Relaxed structures: C46H26Br6N8O12

Hydrostatic pressure was applied to C46H26Br6N8O12. The atoms and the lattice relaxed at each pressure.

C46H26Br6N8O12 (P-1), relaxed in rVV10:
{"group": "P-1", "cell": {"a": 9.959, "b": 10.1, "c": 12.019, "alpha": 90.45, "beta": 112.19, "gamma": 96.1}, "sites": [["Br", "2i", 0.0878, 0.691, 0.1599], ["Br", "2i", 0.2484, 0.381, 0.8436], ["Br", "2i", 0.3259, 0.0253, 0.9754], ["C", "2i", 0.0129, 0.9901, 0.8846], ["C", "2i", 0.068, 0.3047, 0.3891], ["C", "2i", 0.074, 0.2179, 0.4832], ["C", "2i", 0.1142, 0.6862, 0.4938], ["C", "2i", 0.1343, 0.6162, 0.5981], ["C", "2i", 0.1363, 0.0169, 0.1054], ["C", "2i", 0.1384, 0.0089, 0.9861], ["C", "2i", 0.1402, 0.33, 0.2095], ["C", "2i", 0.174, 0.1133, 0.5199], ["C", "2i", 0.1786, 0.3227, 0.3335], ["C", "2i", 0.2353, 0.0808, 0.6406], ["C", "2i", 0.2491, 0.3409, 0.1625], ["C", "2i", 0.2777, 0.6803, 0.1582], ["C", "2i", 0.3018, 0.6813, 0.0539], ["C", "2i", 0.3073, 0.9693, 0.4644], ["C", "2i", 0.3424, 0.9941, 0.673], ["C", "2i", 0.3816, 0.94, 0.5839], ["C", "2i", 0.3961, 0.3478, 0.2392], ["C", "2i", 0.3968, 0.6682, 0.2713], ["C", "2i", 0.43, 0.349, 0.3622], ["C", "2i", 0.4341, 0.3502, 0.8418], ["C", "2i", 0.4509, 0.6694, 0.0491], ["C", "2i", 0.4525, 0.3568, 0.7319], ["H", "2i", 0.0255, 0.3236, 0.1512], ["H", "2i", 0.0879, 0.0376, 0.2946], ["H", "2i", 0.1804, 0.6748, 0.4403], ["H", "2i", 0.2016, 0.126, 0.7068], ["H", "2i", 0.2201, 0.3426, 0.0656], ["H", "2i", 0.2217, 0.5527, 0.634], ["H", "2i", 0.2519, 0.6861, 0.8896], ["H", "2i", 0.3274, 0.9234, 0.3907], ["H", "2i", 0.3535, 0.3455, 0.5009], ["H", "2i", 0.396, 0.9701, 0.7666], ["H", "2i", 0.4598, 0.6385, 0.5699], ["H", "2i", 0.4678, 0.8754, 0.6066], ["H", "2i", 0.4812, 0.3537, 0.2029], ["N", "2i", 0.0144, 0.7717, 0.4564], ["N", "2i", 0.0417, 0.6189, 0.6548], ["N", "2i", 0.2062, 0.0547, 0.4328], ["N", "2i", 0.3228, 0.3363, 0.4058], ["O", "2i", 0.0147, 0.9769, 0.7763], ["O", "2i", 0.1993, 0.6907, 0.946], ["O", "2i", 0.2465, 0.0297, 0.1995], ["O", "2i", 0.356, 0.3832, 0.6334], ["O", "2i", 0.3862, 0.6725, 0.3706], ["O", "2i", 0.4533, 0.6753, 0.9457]]}

C46H26Br6N8O12 (P-1), at 1 GPa, relaxed in rVV10:
{"group": "P-1", "cell": {"a": 9.716, "b": 9.887, "c": 11.916, "alpha": 112.62, "beta": 90.76, "gamma": 96.85}, "sites": [["Br", "2i", 0.0242, 0.3289, 0.9777], ["Br", "2i", 0.3176, 0.92, 0.8471], ["Br", "2i", 0.3742, 0.2489, 0.8471], ["C", "2i", 0.008, 0.9876, 0.1165], ["C", "2i", 0.0083, 0.1396, 0.987], ["C", "2i", 0.011, 0.6569, 0.3222], ["C", "2i", 0.0142, 0.1381, 0.1074], ["C", "2i", 0.033, 0.6868, 0.5317], ["C", "2i", 0.0619, 0.6123, 0.4106], ["C", "2i", 0.0746, 0.2321, 0.6437], ["C", "2i", 0.1099, 0.1729, 0.5224], ["C", "2i", 0.2177, 0.0731, 0.4847], ["C", "2i", 0.3058, 0.0674, 0.3888], ["C", "2i", 0.3169, 0.8836, 0.5057], ["C", "2i", 0.3198, 0.7043, 0.9537], ["C", "2i", 0.3214, 0.7281, 0.8484], ["C", "2i", 0.3253, 0.1804, 0.3348], ["C", "2i", 0.3274, 0.5538, 0.9582], ["C", "2i", 0.3302, 0.6068, 0.7339], ["C", "2i", 0.3329, 0.1434, 0.2099], ["C", "2i", 0.3417, 0.2543, 0.1642], ["C", "2i", 0.3455, 0.4369, 0.8476], ["C", "2i", 0.3465, 0.4021, 0.2433], ["C", "2i", 0.3496, 0.4351, 0.3673], ["C", "2i", 0.354, 0.4555, 0.7371], ["C", "2i", 0.3848, 0.8613, 0.398], ["H", "2i", 0.0332, 0.091, 0.2989], ["H", "2i", 0.0363, 0.6042, 0.2276], ["H", "2i", 0.079, 0.6642, 0.6054], ["H", "2i", 0.1183, 0.1946, 0.7093], ["H", "2i", 0.1239, 0.5219, 0.3858], ["H", "2i", 0.3173, 0.7584, 0.1208], ["H", "2i", 0.3278, 0.0281, 0.1495], ["H", "2i", 0.3308, 0.8179, 0.5598], ["H", "2i", 0.3427, 0.226, 0.0664], ["H", "2i", 0.3467, 0.3559, 0.5056], ["H", "2i", 0.35, 0.4888, 0.2082], ["H", "2i", 0.3615, 0.5462, 0.4371], ["H", "2i", 0.4474, 0.7714, 0.3595], ["N", "2i", 0.0515, 0.2085, 0.4354], ["N", "2i", 0.2301, 0.9846, 0.5453], ["N", "2i", 0.3383, 0.326, 0.4095], ["N", "2i", 0.3817, 0.9552, 0.342], ["O", "2i", 0.0196, 0.986, 0.2257], ["O", "2i", 0.0242, 0.2499, 0.203], ["O", "2i", 0.3135, 0.8093, 0.0628], ["O", "2i", 0.321, 0.5521, 0.0626], ["O", "2i", 0.326, 0.6169, 0.6336], ["O", "2i", 0.3812, 0.3573, 0.6379]]}

C46H26Br6N8O12 (P-1), at 2 GPa, relaxed in rVV10:
{"group": "P-1", "cell": {"a": 9.448, "b": 9.851, "c": 11.851, "alpha": 113.0, "beta": 90.98, "gamma": 97.44}, "sites": [["Br", "2i", 0.0201, 0.3297, 0.9784], ["Br", "2i", 0.3281, 0.9253, 0.8526], ["Br", "2i", 0.3673, 0.2476, 0.8466], ["C", "2i", 0.0042, 0.9882, 0.1173], ["C", "2i", 0.0069, 0.14, 0.9875], ["C", "2i", 0.0085, 0.1391, 0.1085], ["C", "2i", 0.0144, 0.6536, 0.3182], ["C", "2i", 0.0364, 0.6816, 0.5286], ["C", "2i", 0.063, 0.6057, 0.4061], ["C", "2i", 0.0695, 0.2322, 0.6462], ["C", "2i", 0.1054, 0.1735, 0.5241], ["C", "2i", 0.2152, 0.0733, 0.4853], ["C", "2i", 0.304, 0.0671, 0.3881], ["C", "2i", 0.3178, 0.8845, 0.5066], ["C", "2i", 0.3236, 0.181, 0.3344], ["C", "2i", 0.3237, 0.7077, 0.9577], ["C", "2i", 0.3257, 0.7316, 0.8521], ["C", "2i", 0.3271, 0.5559, 0.9614], ["C", "2i", 0.3282, 0.1447, 0.2086], ["C", "2i", 0.3317, 0.6092, 0.7364], ["C", "2i", 0.3358, 0.2569, 0.164], ["C", "2i", 0.3426, 0.4054, 0.2449], ["C", "2i", 0.3428, 0.4378, 0.8495], ["C", "2i", 0.3494, 0.438, 0.3697], ["C", "2i", 0.3527, 0.4567, 0.7389], ["C", "2i", 0.3836, 0.8597, 0.3963], ["H", "2i", 0.0264, 0.0933, 0.3024], ["H", "2i", 0.0394, 0.6003, 0.2229], ["H", "2i", 0.0831, 0.6583, 0.6024], ["H", "2i", 0.112, 0.1924, 0.7113], ["H", "2i", 0.1216, 0.5116, 0.3797], ["H", "2i", 0.3211, 0.0288, 0.1467], ["H", "2i", 0.3243, 0.7658, 0.1274], ["H", "2i", 0.334, 0.8202, 0.5617], ["H", "2i", 0.334, 0.2287, 0.0655], ["H", "2i", 0.3448, 0.4929, 0.2107], ["H", "2i", 0.3485, 0.3579, 0.5079], ["H", "2i", 0.3631, 0.5498, 0.4408], ["H", "2i", 0.446, 0.7686, 0.3564], ["N", "2i", 0.0469, 0.211, 0.4372], ["N", "2i", 0.23, 0.9864, 0.5473], ["N", "2i", 0.339, 0.3278, 0.4109], ["N", "2i", 0.3796, 0.9531, 0.3397], ["O", "2i", 0.0126, 0.987, 0.2273], ["O", "2i", 0.0138, 0.2518, 0.2049], ["O", "2i", 0.3203, 0.554, 0.0663], ["O", "2i", 0.3209, 0.8146, 0.0677], ["O", "2i", 0.3269, 0.6191, 0.6355], ["O", "2i", 0.3803, 0.3576, 0.639]]}

C46H26Br6N8O12 (P-1), at 3 GPa, relaxed in rVV10:
{"group": "P-1", "cell": {"a": 9.261, "b": 9.802, "c": 11.794, "alpha": 113.19, "beta": 91.49, "gamma": 97.82}, "sites": [["Br", "2i", 0.0187, 0.3308, 0.9787], ["Br", "2i", 0.3339, 0.929, 0.8551], ["Br", "2i", 0.3638, 0.2472, 0.8473], ["C", "2i", 0.0021, 0.9885, 0.1179], ["C", "2i", 0.0055, 0.14, 0.1092], ["C", "2i", 0.0066, 0.1405, 0.9878], ["C", "2i", 0.0159, 0.653, 0.3167], ["C", "2i", 0.0387, 0.6796, 0.5278], ["C", "2i", 0.0633, 0.6027, 0.4043], ["C", "2i", 0.0667, 0.2306, 0.6468], ["C", "2i", 0.1031, 0.1724, 0.5244], ["C", "2i", 0.2146, 0.0726, 0.4853], ["C", "2i", 0.3029, 0.0661, 0.3869], ["C", "2i", 0.3201, 0.8838, 0.5064], ["C", "2i", 0.3229, 0.1812, 0.3339], ["C", "2i", 0.3252, 0.7105, 0.96], ["C", "2i", 0.3262, 0.1461, 0.2076], ["C", "2i", 0.3268, 0.5581, 0.9638], ["C", "2i", 0.328, 0.7341, 0.8539], ["C", "2i", 0.3324, 0.6105, 0.7377], ["C", "2i", 0.3334, 0.2598, 0.1641], ["C", "2i", 0.3405, 0.4088, 0.2467], ["C", "2i", 0.3416, 0.4389, 0.8513], ["C", "2i", 0.3493, 0.4405, 0.372], ["C", "2i", 0.3525, 0.4576, 0.7404], ["C", "2i", 0.383, 0.857, 0.3942], ["H", "2i", 0.0235, 0.0961, 0.3059], ["H", "2i", 0.0405, 0.5994, 0.2208], ["H", "2i", 0.0864, 0.6559, 0.6018], ["H", "2i", 0.1088, 0.1893, 0.7118], ["H", "2i", 0.1198, 0.5064, 0.3769], ["H", "2i", 0.3183, 0.0297, 0.1442], ["H", "2i", 0.3266, 0.7722, 0.1315], ["H", "2i", 0.3306, 0.2322, 0.0651], ["H", "2i", 0.3386, 0.8204, 0.5623], ["H", "2i", 0.3418, 0.4975, 0.2134], ["H", "2i", 0.3493, 0.3586, 0.5096], ["H", "2i", 0.3637, 0.5529, 0.4443], ["H", "2i", 0.4447, 0.7646, 0.353], ["N", "2i", 0.0435, 0.211, 0.4374], ["N", "2i", 0.2317, 0.9863, 0.5479], ["N", "2i", 0.3393, 0.3289, 0.4121], ["N", "2i", 0.3779, 0.9507, 0.3374], ["O", "2i", 0.0084, 0.2536, 0.2062], ["O", "2i", 0.0088, 0.9875, 0.2283], ["O", "2i", 0.3195, 0.5565, 0.0691], ["O", "2i", 0.3236, 0.819, 0.0702], ["O", "2i", 0.3279, 0.6204, 0.6362], ["O", "2i", 0.3797, 0.3574, 0.64]]}
